Monoclinic Sr2Fe2As2N from first principles

The starting structure is a calculated one from the Alexandria database (agm004545569).

Method
VASP relaxed the cell in PBEsol, with PBE PAW potentials (N, Fe, As, Sr_sv), a 520 eV cutoff, Gaussian smearing of 0.1 eV. That geometry also served for the hybrid HSE06 (our DFT code). A copy was also relaxed with the machine-learned potential PET-OMat-S and r2SCAN (our DFT code).

Computing times, on virtual CPUs of a shared AMD EPYC server
Method | k-points | One run
PBEsol (VASP) | 10×10×6 | not given
MGGAC (VASP) | 10×10×6 | not given
r2SCAN (our DFT code) | 10×10×6 | 67 s on 1 CPU
HSE06 (our DFT code) | 8×8×5 | 61 s on 6 CPUs
PET-OMat-S | n/a | under 1 s on 1 CPU
PBEsol+DMFT (w2dynamics) | 10×10×10 | not given
One run is the wall time to compute the 7-atom cell from scratch, at fixed geometry with those k-points, plus any analysis of its bands, orbitals and charges, which differs between methods. DMFT's k-points and times are for primitive cells, which can have fewer atoms, and one run covers its bands and all the iterations of its loop.

The properties listed below are for a state with no moment on Fe. HSE06 tends to make a metal's bands too wide and its moments too large, so a GGA is often nearer to measurement. The density of states is a broadened average over interpolated bands, and can be 20% or more from the value at the Fermi level itself.

Structure
The crystal is monoclinic (C2/m). Its primitive cell in POSCAR format:
Sr2Fe2As2N
1.0
5.4599 -1.9462 -0.0086
5.4599 1.9462 -0.0086
-3.9404 0 5.8536
N Fe As Sr
1 2 2 2
Direct
0 0 0
0.1792 0.1792 0.0627
0.8208 0.8208 0.9373
0.1894 0.1894 0.7432
0.8106 0.8106 0.2568
0.4444 0.4444 0.6978
0.5556 0.5556 0.3022

Properties
Property | Method and value
Formation energy (eV/atom) | PBEsol gives −0.788, PET-OMat-S gives −0.729, r2SCAN gives −0.669
Volume per atom (Å³) | PBEsol gives 17.75, PET-OMat-S gives 18.81, r2SCAN gives 18.26
Bulk modulus (GPa) | PET-OMat-S gives 60, r2SCAN gives 79
Density of states within 0.4 eV of E_F (states/eV per atom) | PBEsol gives 0.62, HSE06 gives 0.40, r2SCAN gives 0.61
Shear modulus (GPa) | PET-OMat-S gives 36, r2SCAN gives 48
Debye temperature from elasticity (K) | PET-OMat-S gives 311, r2SCAN gives 359

It has no band gap in PBEsol, and the states at the Fermi level are mainly Fe d. It has none in HSE06 either. Dynamical mean-field theory (PBEsol+DMFT in w2dynamics; U = 7.2 eV and J = 0.82 eV on Fe d; a static U of 2 eV on As p and 6 eV on N p) describes the paramagnet at 600 K. Such results depend on U and J, and some true Mott insulators stay metals. The paramagnet is a Fermi liquid. It has a mass enhancement of 1.6 and no large unscreened d moment.

Stability
At 0 K, r2SCAN finds no imaginary vibration at the zone centre.